Relaxed structures from a DFT study of Ga on Bi's site in SrBi2Ta2O9 (Cmc21)

They can include metastable forms and reference structures, such as a clean host or a free molecule. Learned potentials proposed many of the starting structures, and made any amorphous part.

A periodic cell (Bi15GaO72Sr8Ta16, charge -2), relaxed in HSE06:
112
Lattice="0 0 -11.1166 0 11.1055 -5.5583 12.5713 -2.7764 0" pbc="T T T"
O 10.479 8.397 -15.52
O 1.661 8.367 -15.427
O 6.246 8.447 -15.153
O 12.542 3.93 -14.121
O 8.65 4.562 -14.124
O 3.904 7.289 -14.136
Ta 10.485 4.184 -14.019
Ta 2.072 6.963 -14.025
Sr 0.008 9.757 -13.999
Bi 5.083 9.571 -13.55
Bi 7.554 6.742 -13.474
Bi 5.052 3.956 -13.447
O 10.471 2.71 -12.739
O 1.986 5.517 -12.733
O 10.513 8.259 -12.741
O 1.724 2.75 -12.627
O 10.891 5.503 -12.636
O 1.676 8.291 -12.645
O 6.366 2.718 -12.375
O 6.266 8.211 -12.381
O 6.308 5.442 -12.344
O 3.945 4.075 -11.398
O 8.657 6.61 -11.382
O 8.645 1.002 -11.331
O 12.545 1.607 -11.289
O 12.564 7.166 -11.297
O 3.909 9.355 -11.34
Sr 0.024 1.398 -11.201
Ta 10.49 1.385 -11.23
Ta 2.121 4.179 -11.234
Sr 0.004 6.923 -11.216
Ta 10.489 6.925 -11.233
Ta 2.084 9.707 -11.233
Bi 7.556 -1.189 -10.695
Ga 4.992 1.46 -10.674
Bi 7.453 4.24 -10.708
Bi 5.045 7.142 -10.73
O 10.454 2.845 -9.954
O 10.513 8.39 -9.957
O 2.085 0.026 -9.893
O 10.869 0.05 -9.855
O 1.782 2.82 -9.85
O 2.028 5.62 -9.94
O 10.87 5.59 -9.856
O 1.666 8.365 -9.86
O 6.282 5.669 -9.593
O 6.263 8.472 -9.575
O 6.321 0.06 -9.516
O 6.312 2.862 -9.488
O 12.562 -1.601 -8.554
O 3.905 7.303 -8.594
O 8.665 -1.032 -8.548
O 12.552 3.918 -8.521
O 8.647 4.552 -8.525
Ta 10.503 -1.373 -8.447
Ta 2.13 1.413 -8.433
Sr 0.007 4.176 -8.444
Ta 10.476 4.178 -8.446
Ta 2.077 6.964 -8.446
Sr 0.001 9.738 -8.44
O 3.916 1.761 -8.216
Bi 7.487 1.216 -8.025
Bi 5.029 3.881 -7.994
Bi 7.525 6.695 -7.939
Bi 5.07 9.534 -7.926
O 10.46 2.702 -7.177
O 2.086 5.494 -7.17
O 10.478 8.262 -7.191
O 2.02 -0.058 -7.146
O 10.888 -0.044 -7.068
O 1.614 2.747 -7.071
O 10.896 5.508 -7.076
O 1.67 8.292 -7.081
O 6.299 -0.113 -6.806
O 6.288 2.64 -6.778
O 6.304 5.378 -6.801
O 6.238 8.14 -6.802
O 3.894 3.756 -5.777
O 8.658 6.571 -5.816
O 3.903 9.274 -5.786
O 0.003 9.98 -5.76
O 8.659 0.976 -5.731
Sr 0.004 1.361 -5.662
Ta 10.477 1.377 -5.672
O 12.558 1.657 -5.741
Ta 2.071 4.145 -5.677
Sr 12.567 4.156 -5.663
Ta 10.488 6.942 -5.682
Ta 2.098 9.725 -5.666
Bi 7.553 -1.152 -5.155
Bi 5.03 1.582 -5.19
Bi 7.521 4.329 -5.171
Bi 5.029 7.099 -5.164
O 2.078 0.05 -4.37
O 10.451 2.845 -4.396
O 2.077 5.605 -4.388
O 10.923 0.045 -4.297
O 1.664 2.812 -4.296
O 10.88 5.609 -4.306
O 6.278 2.892 -4.053
O 6.299 0.142 -4.017
O 6.321 5.681 -4.029
O 8.677 -1.024 -3.071
O 3.922 1.769 -3.053
Ta 10.502 -1.37 -2.902
O 0.014 1.152 -2.945
Ta 2.101 1.406 -2.888
Sr 0.008 4.187 -2.874
Bi 7.53 1.231 -2.354
O 2.101 -0.058 -1.601
O 10.875 -0.048 -1.517
O 6.418 -0.233 -1.297

A periodic cell (Bi15GaO72Sr8Ta16), relaxed in DD-RSH-CAM:
112
Lattice="0 0 -11.1166 0 11.1055 -5.5583 12.5713 -2.7764 0" pbc="T T T"
O 10.5 8.381 -15.496
O 1.677 8.377 -15.441
O 6.262 8.38 -15.071
O 12.557 3.955 -14.133
O 8.67 4.563 -14.136
O 3.882 7.283 -14.142
Ta 10.493 4.208 -14.01
Ta 2.038 6.959 -14.024
Sr 0.011 9.765 -14.009
Bi 7.505 6.691 -13.432
Bi 4.977 9.468 -13.379
Bi 5.038 3.892 -13.256
O 10.528 2.772 -12.7
O 1.953 5.547 -12.698
O 1.669 8.317 -12.666
O 10.567 8.303 -12.699
O 1.709 2.783 -12.648
O 10.883 5.541 -12.649
O 6.314 2.474 -12.418
O 6.352 5.338 -12.308
O 6.187 8.109 -12.304
O 3.896 4.002 -11.378
O 3.874 9.397 -11.405
O 12.511 1.582 -11.27
O 8.676 6.635 -11.334
O 12.567 7.163 -11.306
Sr 12.551 -1.342 -11.221
O 8.546 1.307 -11.206
Ta 10.445 1.429 -11.213
Sr 12.567 4.149 -11.225
Ta 2.069 4.185 -11.225
Ta 10.522 6.945 -11.221
Ta 2.035 9.723 -11.235
Ga 6.634 1.44 -10.908
Bi 7.706 4.467 -10.584
Bi 5.017 7.08 -10.569
Bi 7.628 -1.468 -10.522
O 2.061 0.046 -9.895
O 10.773 0.055 -9.876
O 1.73 2.823 -9.864
O 10.517 2.866 -9.915
O 2.01 5.611 -9.913
O 10.895 5.601 -9.873
O 1.682 8.366 -9.876
O 10.539 8.388 -9.925
O 6.481 0.08 -9.677
O 6.505 2.856 -9.647
O 6.362 5.708 -9.558
O 6.2 8.48 -9.537
O 12.536 -1.569 -8.58
O 8.648 -1.176 -8.545
Ta 2.107 1.43 -8.455
Sr 12.559 1.417 -8.462
O 12.553 3.962 -8.513
O 8.698 4.632 -8.547
O 3.89 7.322 -8.548
Ta 10.538 -1.373 -8.434
Ta 10.542 4.201 -8.421
Ta 2.065 6.983 -8.433
Sr 0.011 9.774 -8.44
O 3.891 1.803 -8.311
Bi 5.083 3.678 -8.095
Bi 7.632 1.075 -7.781
Bi 7.538 6.7 -7.782
Bi 5.074 9.581 -7.722
O 10.477 8.309 -7.154
O 1.987 -0.011 -7.14
O 10.856 -0.011 -7.102
O 1.597 2.77 -7.098
O 10.482 2.761 -7.144
O 2.033 5.535 -7.139
O 10.919 5.552 -7.08
O 1.661 8.327 -7.093
O 6.339 -0.255 -6.801
O 6.292 2.529 -6.824
O 6.327 5.363 -6.736
O 6.241 8.177 -6.685
O 8.674 1 -5.781
O 3.874 3.716 -5.844
O 8.679 6.594 -5.777
O 3.888 9.356 -5.812
Sr 12.57 -1.39 -5.667
O 12.535 1.639 -5.748
Ta 2.077 4.143 -5.698
Sr 0.019 6.935 -5.657
Ta 10.519 6.948 -5.663
Ta 2.065 9.75 -5.663
O 0.001 9.997 -5.748
Ta 10.52 1.398 -5.648
Bi 7.494 -1.36 -5.125
Bi 4.984 1.603 -5.139
Bi 7.499 4.325 -5.124
Bi 5.021 7.031 -5.075
O 1.987 0.045 -4.353
O 10.472 2.823 -4.357
O 2.066 5.584 -4.375
O 10.894 0.05 -4.304
O 1.65 2.813 -4.319
O 10.898 5.602 -4.316
O 6.334 0.119 -4.073
O 6.288 2.834 -4.058
O 6.311 5.665 -3.991
O 8.649 -1.017 -3.119
O 3.88 1.726 -3.084
O 12.531 -1.55 -2.908
Ta 10.492 -1.365 -2.891
Ta 2.064 1.427 -2.893
Sr 12.556 1.42 -2.869
Bi 7.585 1.118 -2.666
O 2.047 -0.013 -1.589
O 10.727 0.012 -1.518
O 6.521 -0.102 -1.242

A periodic cell (Bi15GaO72Sr8Ta16, charge -1, net moment 1 μB), relaxed in DD-RSH-CAM:
112
Lattice="0 0 -11.1166 0 11.1055 -5.5583 12.5713 -2.7764 0" pbc="T T T"
O 1.661 8.361 -15.453
O 10.5 8.374 -15.511
O 6.207 8.529 -15.144
O 12.554 3.94 -14.134
O 8.677 4.554 -14.139
O 3.875 7.319 -14.143
Ta 10.503 4.187 -14.025
Ta 2.047 6.959 -14.03
Sr 0.005 9.758 -14.02
Bi 7.537 6.706 -13.426
Bi 5.017 9.508 -13.432
Bi 5.013 3.901 -13.307
O 10.519 2.74 -12.731
O 1.699 2.76 -12.661
O 1.991 5.535 -12.724
O 10.895 5.523 -12.664
O 1.655 8.306 -12.673
O 10.51 8.285 -12.73
O 6.199 8.118 -12.368
O 6.215 2.497 -12.265
O 6.365 5.328 -12.349
O 8.686 1.004 -11.397
O 3.901 3.993 -11.38
O 8.678 6.578 -11.374
O 3.877 9.35 -11.391
O 12.558 1.61 -11.313
O 12.559 7.17 -11.319
Ta 2.052 9.714 -11.251
Sr 0.013 1.39 -11.22
Ta 10.512 1.385 -11.245
Ta 2.077 4.17 -11.236
Sr 0 6.925 -11.24
Ta 10.507 6.934 -11.242
Bi 7.566 -1.198 -10.642
Ga 5.479 1.605 -10.649
Bi 7.578 4.362 -10.603
Bi 5.027 7.131 -10.635
O 2.053 0.028 -9.908
O 10.88 0.042 -9.889
O 1.722 2.807 -9.876
O 10.486 2.825 -9.949
O 2.012 5.597 -9.931
O 10.887 5.583 -9.888
O 1.662 8.356 -9.893
O 10.516 8.374 -9.948
O 6.404 0.241 -9.65
O 6.352 5.733 -9.582
O 6.206 8.514 -9.576
O 6.307 2.942 -9.532
O 12.54 -1.599 -8.56
O 8.68 -1.016 -8.606
O 8.682 4.563 -8.58
O 3.877 7.308 -8.597
Ta 10.523 -1.373 -8.46
Ta 2.119 1.421 -8.461
O 12.551 3.93 -8.543
Sr 0 4.175 -8.458
Ta 10.516 4.18 -8.455
Ta 2.053 6.965 -8.456
Sr -0.001 9.742 -8.458
O 3.894 1.801 -8.335
Bi 7.556 1.171 -7.884
Bi 5.019 3.847 -7.927
Bi 7.528 6.72 -7.839
Bi 5.026 9.526 -7.841
O 2.008 -0.032 -7.154
O 10.49 2.73 -7.17
O 2.047 5.519 -7.159
O 10.509 8.286 -7.179
O 10.882 -0.028 -7.102
O 1.619 2.758 -7.105
O 10.899 5.52 -7.104
O 1.653 8.305 -7.112
O 6.361 -0.211 -6.829
O 6.252 2.579 -6.779
O 6.344 5.346 -6.787
O 6.196 8.12 -6.787
O 8.678 0.986 -5.791
O 12.554 1.636 -5.761
O 3.87 3.749 -5.81
O 8.682 6.573 -5.817
O 12.568 7.19 -5.768
O 3.871 9.301 -5.828
Sr 0.003 1.373 -5.691
Ta 10.501 1.38 -5.675
Ta 2.058 4.145 -5.692
Sr -0.001 6.931 -5.675
Ta 10.506 6.94 -5.684
Ta 2.065 9.727 -5.675
Bi 7.536 -1.198 -5.088
Bi 5.02 1.602 -5.09
Bi 7.501 4.346 -5.092
Bi 5.019 7.129 -5.09
O 2.046 0.03 -4.375
O 10.486 2.822 -4.388
O 2.055 5.584 -4.381
O 10.909 0.033 -4.327
O 1.658 2.803 -4.328
O 10.89 5.592 -4.331
O 6.344 0.17 -4.03
O 6.232 2.935 -4.003
O 6.342 5.744 -4.019
O 8.69 -0.996 -3.053
O 3.885 1.749 -3.063
O 0.002 1.161 -2.981
Ta 10.518 -1.369 -2.906
Ta 2.062 1.404 -2.9
Sr 0.005 4.191 -2.899
Bi 7.554 1.157 -2.324
O 2.048 -0.037 -1.602
O 10.901 -0.033 -1.55
O 6.405 -0.244 -1.276

A periodic cell (Bi15GaO72Sr8Ta16, charge -2), relaxed in DD-RSH-CAM:
112
Lattice="0 0 -11.1166 0 11.1055 -5.5583 12.5713 -2.7764 0" pbc="T T T"
O 1.654 8.355 -15.451
O 10.511 8.371 -15.506
O 6.209 8.494 -15.156
O 3.875 7.286 -14.157
O 12.544 3.943 -14.134
O 8.677 4.553 -14.14
Ta 10.503 4.184 -14.028
Ta 2.052 6.963 -14.034
Sr 0.006 9.757 -14.018
Bi 5.081 9.562 -13.488
Bi 5.047 3.948 -13.378
Bi 7.556 6.735 -13.416
O 10.508 2.738 -12.722
O 1.711 2.765 -12.653
O 1.955 5.543 -12.721
O 10.895 5.519 -12.661
O 1.666 8.307 -12.671
O 10.552 8.288 -12.726
O 6.339 2.675 -12.372
O 6.228 8.164 -12.383
O 6.344 5.399 -12.346
O 8.677 1.01 -11.351
O 3.912 4.077 -11.41
O 8.685 6.625 -11.405
O 3.88 9.362 -11.371
O 12.55 1.599 -11.303
O 12.563 7.153 -11.311
Sr 0.022 1.393 -11.221
Ta 10.515 1.383 -11.239
Ta 2.097 4.178 -11.242
Sr 0.006 6.923 -11.235
Ta 10.511 6.928 -11.241
Ta 2.065 9.71 -11.245
Bi 5.042 7.15 -10.665
Bi 7.564 -1.188 -10.636
Ga 5.014 1.454 -10.62
Bi 7.458 4.251 -10.641
O 2.05 0.01 -9.887
O 10.878 0.036 -9.882
O 1.759 2.809 -9.874
O 10.493 2.82 -9.94
O 1.996 5.598 -9.929
O 10.878 5.576 -9.883
O 1.661 8.355 -9.887
O 10.549 8.366 -9.944
O 6.317 5.707 -9.593
O 6.221 8.517 -9.575
O 6.365 0.103 -9.515
O 6.285 2.893 -9.479
O 12.558 -1.59 -8.569
O 8.694 -1.038 -8.573
O 8.675 4.547 -8.561
O 3.876 7.302 -8.615
Ta 10.526 -1.373 -8.454
O 12.553 3.933 -8.536
Sr 0.006 4.183 -8.459
Ta 10.498 4.18 -8.455
Ta 2.057 6.964 -8.456
Sr 0.002 9.741 -8.457
Ta 2.105 1.417 -8.446
O 3.882 1.777 -8.251
Bi 7.493 1.204 -7.968
Bi 5.022 3.86 -7.95
Bi 7.524 6.687 -7.882
Bi 5.069 9.526 -7.862
O 10.493 2.73 -7.162
O 2.052 5.519 -7.156
O 10.518 8.289 -7.174
O 1.985 -0.031 -7.138
O 10.898 -0.027 -7.096
O 1.603 2.761 -7.097
O 10.9 5.523 -7.104
O 1.659 8.304 -7.108
O 6.34 -0.157 -6.804
O 6.24 2.589 -6.781
O 6.348 5.33 -6.802
O 6.198 8.094 -6.804
O 8.688 0.973 -5.752
O 12.558 1.645 -5.753
O 3.863 3.751 -5.798
O 8.685 6.578 -5.838
O 3.872 9.274 -5.809
O 0 9.964 -5.769
Sr 0.005 1.36 -5.679
Ta 10.497 1.375 -5.678
Ta 2.053 4.144 -5.686
Sr 12.566 4.154 -5.679
Ta 10.506 6.941 -5.688
Ta 2.077 9.725 -5.674
Bi 7.556 -1.145 -5.096
Bi 5.025 1.587 -5.129
Bi 7.515 4.338 -5.113
Bi 5.026 7.11 -5.106
O 2.045 0.029 -4.362
O 10.485 2.818 -4.381
O 2.043 5.582 -4.377
O 10.929 0.03 -4.323
O 1.655 2.8 -4.32
O 10.884 5.593 -4.331
O 6.231 2.94 -4.056
O 6.343 0.187 -4.017
O 6.352 5.723 -4.032
O 8.706 -1.036 -3.087
O 3.893 1.762 -3.067
O 0.014 1.163 -2.959
Ta 10.523 -1.371 -2.909
Ta 2.08 1.406 -2.895
Sr 0.008 4.191 -2.896
Bi 7.542 1.222 -2.289
O 2.06 -0.038 -1.591
O 10.886 -0.031 -1.545
O 6.458 -0.273 -1.292
